Relaxed structures: TiNb4C4

In TiNb4C4, one C atom in 16 was replaced by B, O or Si. All runs used one cell of 36 atoms, in which the atoms and the lattice relaxed.

TiNb4C4 (I4/m), relaxed in r2SCAN+D3(BJ)-ATM:
{"group": "I4/m", "cell": {"a": 7.0, "c": 4.473}, "sites": [["C", "8h", 0.0966, 0.2951, 0], ["Nb", "8h", 0.1137, 0.3136, 0.5], ["Ti", "2a", 0, 0, 0]]}

TiNb4C4 (I4/m), relaxed in HSE06:
{"group": "I4/m", "cell": {"a": 6.965, "c": 4.474}, "sites": [["C", "8h", 0.0963, 0.2948, 0], ["Nb", "8h", 0.1142, 0.3144, 0.5], ["Ti", "2a", 0, 0, 0]]}

TiNb4C4 (I4/m), relaxed in HISS:
{"group": "I4/m", "cell": {"a": 6.938, "c": 4.473}, "sites": [["C", "8h", 0.096, 0.2948, 0], ["Nb", "8h", 0.1141, 0.3142, 0.5], ["Ti", "2a", 0, 0, 0]]}

B substituting for C in TiNb4C4 (I4/m), 1 in 16, relaxed in r2SCAN:
36
Lattice="7.0408 0.0031 4.485 7.0408 0.0031 -4.485 0.0031 7.0361 -4.485" pbc="T T T"
Nb 6.235 4.826 -6.724
Nb 9.263 6.23 -6.73
C 7.713 2.081 -4.485
Nb 5.739 2.723 -4.485
Nb 8.351 4.322 -4.485
C 6.365 4.957 -4.485
Nb 4.314 5.693 -4.485
Nb 11.371 5.735 -4.485
C 2.077 6.355 -4.485
C 9.127 6.358 -4.485
Ti 7.079 7.026 -4.485
Nb 4.821 0.812 -2.257
Ti 10.561 3.521 -2.253
C 2.838 1.445 -2.244
C 9.878 1.448 -2.241
Nb 7.848 2.221 -2.239
C 5.597 2.843 -2.244
C 12.638 2.846 -2.241
Ti 3.521 3.518 -2.232
C 1.446 4.199 -2.243
C 8.487 4.202 -2.242
Nb 6.235 4.826 -2.246
C 4.204 5.593 -2.24
C 11.245 5.596 -2.245
Nb 9.263 6.23 -2.24
Ti 14.075 0.008 0
B 4.955 0.687 0
C 11.999 0.687 0
Nb 2.697 1.304 0
Nb 9.754 1.309 0
C 7.726 2.082 0
Nb 5.752 2.751 0
Nb 8.352 4.328 0
C 6.369 4.971 0
Nb 7.848 2.221 2.239
Nb 4.821 0.812 2.257

B substituting for C in TiNb4C4 (I4/m), 1 in 16, relaxed in PBEsol:
36
Lattice="6.9896 0.0029 4.4447 6.9896 0.0029 -4.4447 0.0029 6.9839 -4.4447" pbc="T T T"
Nb 6.203 4.799 -6.663
Nb 9.188 6.196 -6.67
C 7.658 2.069 -4.445
Nb 5.688 2.715 -4.445
Nb 8.299 4.279 -4.445
C 6.316 4.918 -4.445
Nb 4.27 5.64 -4.445
Nb 11.276 5.682 -4.445
C 2.066 6.306 -4.445
C 9.064 6.307 -4.445
Ti 7.03 6.973 -4.445
Nb 4.795 0.794 -2.242
C 2.815 1.431 -2.223
C 9.805 1.434 -2.222
Nb 7.778 2.194 -2.218
C 5.559 2.819 -2.224
C 12.549 2.822 -2.221
Ti 3.495 3.491 -2.21
Ti 10.484 3.494 -2.235
C 1.432 4.17 -2.223
C 8.421 4.172 -2.222
Nb 6.203 4.799 -2.226
C 4.176 5.556 -2.221
C 11.166 5.559 -2.224
Nb 9.188 6.196 -2.22
Ti 13.973 0.007 0
B 4.918 0.681 0
C 11.908 0.684 0
Nb 2.683 1.306 0
Nb 9.694 1.308 0
C 7.671 2.07 0
Nb 5.701 2.745 0
Nb 8.3 4.283 0
C 6.321 4.931 0
Nb 4.795 0.794 2.242
Nb 7.778 2.194 2.218

B substituting for C in TiNb4C4 (I4/m), 1 in 16, relaxed in r2SCAN+D3(BJ)-ATM:
36
Lattice="7.0208 0.0029 4.4747 7.0208 0.0029 -4.4747 0.0029 7.0161 -4.4747" pbc="T T T"
Nb 6.221 4.816 -6.708
Nb 9.233 6.216 -6.714
C 7.69 2.075 -4.475
Nb 5.718 2.718 -4.475
Nb 8.332 4.307 -4.475
C 6.347 4.942 -4.475
Nb 4.298 5.673 -4.475
Nb 11.335 5.714 -4.475
C 2.071 6.338 -4.475
C 9.101 6.34 -4.475
Ti 7.059 7.005 -4.475
Nb 4.811 0.806 -2.251
C 2.83 1.44 -2.238
C 9.851 1.443 -2.236
Nb 7.822 2.21 -2.233
C 5.582 2.835 -2.239
C 12.603 2.838 -2.235
Ti 3.511 3.507 -2.227
Ti 10.531 3.51 -2.248
C 1.441 4.186 -2.238
C 8.462 4.189 -2.237
Nb 6.221 4.816 -2.241
C 4.192 5.578 -2.235
C 11.212 5.581 -2.239
Nb 9.233 6.216 -2.235
Ti 14.035 0.008 0
B 4.941 0.684 0
C 11.964 0.684 0
Nb 2.692 1.305 0
Nb 9.73 1.31 0
C 7.704 2.077 0
Nb 5.731 2.745 0
Nb 8.332 4.312 0
C 6.351 4.956 0
Nb 7.822 2.21 2.233
Nb 4.811 0.806 2.251

B substituting for C in TiNb4C4 (I4/m), 1 in 16, relaxed in HSE06:
36
Lattice="6.9908 0.0028 4.4719 6.9908 0.0028 -4.4719 0.0028 6.9858 -4.4719" pbc="T T T"
Nb 6.189 4.788 -6.705
Nb 9.201 6.184 -6.71
C 7.656 2.066 -4.472
Nb 5.7 2.703 -4.472
Nb 8.289 4.292 -4.472
C 6.321 4.923 -4.472
Nb 4.284 5.653 -4.472
Nb 11.291 5.695 -4.472
C 2.062 6.312 -4.472
C 9.061 6.314 -4.472
Ti 7.032 6.974 -4.472
Nb 4.784 0.806 -2.252
C 2.819 1.436 -2.236
C 9.81 1.439 -2.236
Nb 7.794 2.208 -2.232
C 5.556 2.823 -2.237
C 12.546 2.826 -2.235
Ti 3.495 3.492 -2.227
Ti 10.486 3.495 -2.245
C 1.437 4.167 -2.236
C 8.428 4.17 -2.235
Nb 6.189 4.788 -2.239
C 4.173 5.551 -2.234
C 11.163 5.554 -2.238
Nb 9.201 6.184 -2.234
Ti 13.974 0.008 0
B 4.92 0.68 0
C 11.913 0.68 0
Nb 2.674 1.293 0
Nb 9.685 1.298 0
C 7.669 2.065 0
Nb 5.714 2.731 0
Nb 8.291 4.298 0
C 6.325 4.936 0
Nb 7.794 2.208 2.232
Nb 4.784 0.806 2.252

O substituting for C in TiNb4C4 (I4/m), 1 in 16, relaxed in r2SCAN:
36
Lattice="7.0049 0.0008 4.4864 7.0049 0.0008 -4.4864 0.0008 6.9946 -4.4864" pbc="T T T"
Nb 6.214 4.818 -6.73
Nb 9.2 6.216 -6.735
C 7.708 2.06 -4.486
Nb 5.701 2.728 -4.486
Nb 8.308 4.312 -4.486
C 6.324 4.943 -4.486
Nb 4.243 5.545 -4.486
Nb 11.279 5.674 -4.486
C 2.067 6.317 -4.486
C 9.063 6.322 -4.486
Nb 4.821 0.776 -2.336
C 9.837 1.433 -2.252
C 12.577 2.807 -2.261
Ti 3.518 3.507 -2.26
C 8.435 4.181 -2.251
C 2.832 1.432 -2.234
Nb 7.794 2.193 -2.238
C 5.572 2.806 -2.225
Ti 10.523 3.507 -2.226
C 1.431 4.18 -2.236
Nb 6.214 4.818 -2.242
C 4.187 5.584 -2.238
C 11.192 5.585 -2.248
Nb 9.2 6.216 -2.238
Ti 6.977 0.007 0
O 4.98 0.652 0
C 11.931 0.694 0
Nb 2.664 1.319 0
Nb 9.707 1.307 0
C 7.678 2.068 0
Nb 5.729 2.794 0
Nb 8.338 4.282 0
C 6.324 4.917 0
Ti 7.01 6.966 0
Nb 7.794 2.193 2.238
Nb 4.821 0.776 2.336

O substituting for C in TiNb4C4 (I4/m), 1 in 16, relaxed in PBEsol:
36
Lattice="6.9564 0.0027 4.4447 6.9564 0.0027 -4.4447 0.0027 6.9456 -4.4447" pbc="T T T"
Nb 6.182 4.791 -6.668
Nb 9.13 6.183 -6.672
C 7.653 2.05 -4.445
Nb 5.655 2.718 -4.445
Nb 8.258 4.269 -4.445
C 6.28 4.905 -4.445
Nb 4.219 5.543 -4.445
Nb 11.194 5.629 -4.445
C 2.055 6.27 -4.445
C 9.008 6.277 -4.445
Nb 4.793 0.762 -2.303
C 2.81 1.42 -2.215
C 9.766 1.423 -2.23
Nb 7.73 2.171 -2.218
C 5.534 2.788 -2.209
C 12.49 2.791 -2.236
Ti 3.491 3.48 -2.238
Ti 10.448 3.482 -2.207
C 1.42 4.152 -2.216
C 8.377 4.155 -2.228
Nb 6.182 4.791 -2.222
C 4.158 5.541 -2.219
C 11.115 5.544 -2.226
Nb 9.13 6.183 -2.218
Ti 6.939 0.008 0
O 4.945 0.658 0
C 11.847 0.691 0
Nb 2.661 1.316 0
Nb 9.655 1.308 0
C 7.629 2.059 0
Nb 5.677 2.774 0
Nb 8.283 4.244 0
C 6.28 4.882 0
Ti 6.961 6.923 0
Nb 7.73 2.171 2.218
Nb 4.793 0.762 2.303

O substituting for C in TiNb4C4 (I4/m), 1 in 16, relaxed in r2SCAN+D3(BJ)-ATM:
36
Lattice="6.9848 0.0002 4.476 6.9848 0.0002 -4.476 0.0002 6.9749 -4.476" pbc="T T T"
Nb 6.199 4.807 -6.715
Nb 9.169 6.201 -6.719
C 7.685 2.054 -4.476
Nb 5.681 2.723 -4.476
Nb 8.287 4.295 -4.476
C 6.306 4.929 -4.476
Nb 4.226 5.524 -4.476
Nb 11.243 5.654 -4.476
C 2.061 6.3 -4.476
C 9.037 6.305 -4.476
Nb 4.812 0.771 -2.328
C 12.541 2.799 -2.256
Ti 3.507 3.497 -2.255
C 2.825 1.428 -2.229
C 9.81 1.428 -2.247
Nb 7.769 2.181 -2.233
C 5.556 2.799 -2.22
Ti 10.492 3.497 -2.221
C 1.426 4.167 -2.23
C 8.41 4.167 -2.246
Nb 6.199 4.807 -2.237
C 4.173 5.569 -2.233
C 11.158 5.569 -2.243
Nb 9.169 6.201 -2.233
Ti 6.957 0.006 0
O 4.96 0.649 0
C 11.897 0.69 0
Nb 2.663 1.319 0
Nb 9.684 1.308 0
C 7.655 2.062 0
Nb 5.706 2.786 0
Nb 8.317 4.265 0
C 6.306 4.902 0
Ti 6.99 6.948 0
Nb 7.769 2.181 2.233
Nb 4.812 0.771 2.328

O substituting for C in TiNb4C4 (I4/m), 1 in 16, relaxed in HSE06:
36
Lattice="6.9533 0.0003 4.4724 6.9533 0.0003 -4.4724 0.0003 6.9433 -4.4724" pbc="T T T"
Nb 6.166 4.781 -6.709
Nb 9.134 6.17 -6.713
C 7.65 2.041 -4.472
Nb 5.662 2.703 -4.472
Nb 8.246 4.279 -4.472
C 6.279 4.908 -4.472
Nb 4.214 5.507 -4.472
Nb 11.199 5.636 -4.472
C 2.047 6.271 -4.472
C 8.996 6.275 -4.472
Nb 4.783 0.769 -2.324
C 12.483 2.787 -2.253
Ti 3.494 3.482 -2.253
C 2.813 1.423 -2.23
C 9.766 1.424 -2.242
Nb 7.738 2.178 -2.23
C 5.53 2.786 -2.219
Ti 10.447 3.482 -2.22
C 1.42 4.148 -2.23
C 8.374 4.148 -2.242
Nb 6.166 4.781 -2.236
C 4.152 5.538 -2.229
C 11.105 5.539 -2.243
Nb 9.134 6.17 -2.232
Ti 6.919 0.008 0
O 4.945 0.646 0
C 11.847 0.687 0
Nb 2.651 1.307 0
Nb 9.631 1.293 0
C 7.619 2.051 0
Nb 5.686 2.772 0
Nb 8.271 4.253 0
C 6.279 4.885 0
Ti 6.958 6.917 0
Nb 7.738 2.178 2.23
Nb 4.783 0.769 2.324

Si substituting for C in TiNb4C4 (I4/m), 1 in 16, relaxed in r2SCAN:
36
Lattice="7.1062 0.0131 4.5237 7.1062 0.0131 -4.5237 0.0131 7.067 -4.5237" pbc="T T T"
Nb 6.291 4.866 -6.778
Nb 9.363 6.256 -6.78
C 7.772 2.116 -4.524
Nb 5.791 2.774 -4.524
Nb 8.417 4.346 -4.524
C 6.432 4.97 -4.524
Nb 4.276 5.511 -4.524
Nb 11.491 5.789 -4.524
C 2.083 6.365 -4.524
C 9.263 6.387 -4.524
Ti 7.287 7.027 -4.524
Ti 14.211 7.091 -4.524
Nb 4.837 0.86 -2.395
C 2.848 1.466 -2.265
C 9.954 1.479 -2.259
Nb 7.932 2.253 -2.26
C 5.656 2.879 -2.262
C 12.762 2.892 -2.262
Ti 10.659 3.56 -2.282
C 1.463 4.222 -2.252
C 8.569 4.235 -2.271
Nb 6.291 4.866 -2.269
C 11.353 5.628 -2.29
Nb 9.363 6.256 -2.267
Ti 3.553 3.547 -2.242
C 4.247 5.615 -2.234
Si 5.031 0.653 0
C 12.113 0.72 0
Nb 2.638 1.29 0
Nb 9.846 1.351 0
C 7.828 2.118 0
Nb 5.886 2.871 0
Nb 8.458 4.355 0
C 6.446 5.03 0
Nb 7.932 2.253 2.26
Nb 4.837 0.86 2.395

Si substituting for C in TiNb4C4 (I4/m), 1 in 16, relaxed in PBEsol:
36
Lattice="7.0529 0.0124 4.4828 7.0529 0.0124 -4.4828 0.0124 7.012 -4.4828" pbc="T T T"
Nb 6.26 4.84 -6.717
Nb 9.285 6.222 -6.723
C 7.713 2.102 -4.483
Nb 5.741 2.762 -4.483
Nb 8.366 4.301 -4.483
C 6.38 4.932 -4.483
Nb 4.232 5.465 -4.483
Nb 11.392 5.729 -4.483
C 2.074 6.314 -4.483
C 9.2 6.331 -4.483
Ti 7.239 6.97 -4.483
Nb 4.812 0.835 -2.379
Ti 10.578 3.526 -2.269
C 11.271 5.591 -2.261
C 2.824 1.447 -2.243
C 9.877 1.459 -2.24
Nb 7.854 2.224 -2.236
C 5.615 2.855 -2.243
C 12.668 2.867 -2.24
Ti 3.525 3.514 -2.214
C 1.446 4.191 -2.235
C 8.499 4.203 -2.248
Nb 6.26 4.84 -2.249
C 4.219 5.578 -2.222
Nb 9.285 6.222 -2.243
Ti 14.093 0.025 0
Si 5 0.645 0
C 12.019 0.716 0
Nb 2.622 1.297 0
Nb 9.782 1.345 0
C 7.765 2.105 0
Nb 5.823 2.867 0
Nb 8.398 4.307 0
C 6.397 4.99 0
Nb 7.854 2.224 2.236
Nb 4.812 0.835 2.379

Si substituting for C in TiNb4C4 (I4/m), 1 in 16, relaxed in r2SCAN+D3(BJ)-ATM:
36
Lattice="7.085 0.0123 4.5132 7.085 0.0123 -4.5132 0.0123 7.0454 -4.5132" pbc="T T T"
Nb 6.276 4.856 -6.762
Nb 9.33 6.241 -6.766
C 7.748 2.109 -4.513
Nb 5.77 2.768 -4.513
Nb 8.398 4.328 -4.513
C 6.413 4.954 -4.513
Nb 4.26 5.493 -4.513
Nb 11.452 5.765 -4.513
C 2.077 6.347 -4.513
C 9.236 6.367 -4.513
Ti 7.265 7.004 -4.513
Ti 14.169 7.069 -4.513
Nb 4.827 0.851 -2.389
C 2.84 1.459 -2.26
C 9.925 1.472 -2.253
Nb 7.903 2.24 -2.253
C 5.64 2.871 -2.257
C 12.725 2.883 -2.256
Ti 10.627 3.547 -2.278
C 8.542 4.22 -2.265
Nb 6.276 4.856 -2.264
C 11.318 5.611 -2.283
Nb 9.33 6.241 -2.261
Ti 3.542 3.535 -2.235
C 1.457 4.208 -2.248
C 4.233 5.598 -2.23
Si 5.018 0.649 0
C 12.077 0.716 0
Nb 2.634 1.293 0
Nb 9.82 1.35 0
C 7.803 2.111 0
Nb 5.86 2.865 0
Nb 8.435 4.337 0
C 6.427 5.014 0
Nb 7.903 2.24 2.253
Nb 4.827 0.851 2.389

Si substituting for C in TiNb4C4 (I4/m), 1 in 16, relaxed in HSE06:
36
Lattice="7.056 0.0122 4.5106 7.056 0.0122 -4.5106 0.0122 7.0145 -4.5106" pbc="T T T"
Nb 6.246 4.828 -6.759
Nb 9.298 6.21 -6.76
C 7.714 2.1 -4.511
Nb 5.751 2.75 -4.511
Nb 8.354 4.313 -4.511
C 6.386 4.933 -4.511
Nb 4.244 5.464 -4.511
Nb 11.411 5.748 -4.511
C 2.067 6.319 -4.511
C 9.195 6.343 -4.511
Ti 7.241 6.975 -4.511
Ti 14.111 7.036 -4.511
Nb 4.801 0.852 -2.39
C 2.83 1.457 -2.258
C 9.886 1.469 -2.252
Nb 7.875 2.238 -2.254
C 5.616 2.859 -2.255
C 12.672 2.871 -2.256
Ti 10.583 3.535 -2.276
C 8.507 4.201 -2.265
Nb 6.246 4.828 -2.262
C 11.27 5.584 -2.283
Nb 9.298 6.21 -2.261
Ti 3.527 3.523 -2.235
C 1.451 4.189 -2.246
C 4.214 5.572 -2.227
Si 4.996 0.64 0
C 12.027 0.713 0
Nb 2.619 1.281 0
Nb 9.779 1.341 0
C 7.771 2.099 0
Nb 5.846 2.846 0
Nb 8.397 4.322 0
C 6.401 4.991 0
Nb 7.875 2.238 2.254
Nb 4.801 0.852 2.39

Si substituting for C in TiNb4C4 (I4/m), 1 in 16, relaxed in HISS:
36
Lattice="7.0267 0.0123 4.5103 7.0267 0.0123 -4.5103 0.0124 6.9879 -4.5103" pbc="T T T"
Nb 6.221 4.811 -6.755
Nb 9.254 6.187 -6.762
C 7.681 2.089 -4.51
Nb 5.729 2.733 -4.51
Nb 8.322 4.293 -4.51
C 6.362 4.914 -4.51
Nb 4.234 5.462 -4.51
Nb 11.365 5.725 -4.51
C 2.056 6.3 -4.51
C 9.152 6.32 -4.51
Ti 7.214 6.944 -4.51
Ti 14.054 7.01 -4.51
Nb 4.78 0.845 -2.386
C 2.82 1.451 -2.26
Nb 7.842 2.227 -2.252
C 5.593 2.851 -2.257
C 12.62 2.863 -2.253
Ti 10.539 3.523 -2.276
C 8.472 4.181 -2.263
Nb 6.221 4.811 -2.266
C 11.219 5.56 -2.283
Nb 9.254 6.187 -2.259
C 9.847 1.463 -2.25
Ti 3.512 3.511 -2.234
C 1.445 4.169 -2.247
C 4.192 5.548 -2.228
Si 4.982 0.646 0
C 11.979 0.707 0
Nb 2.612 1.276 0
Nb 9.736 1.335 0
C 7.739 2.091 0
Nb 5.821 2.836 0
Nb 8.357 4.31 0
C 6.375 4.974 0
Nb 7.842 2.227 2.252
Nb 4.78 0.845 2.386
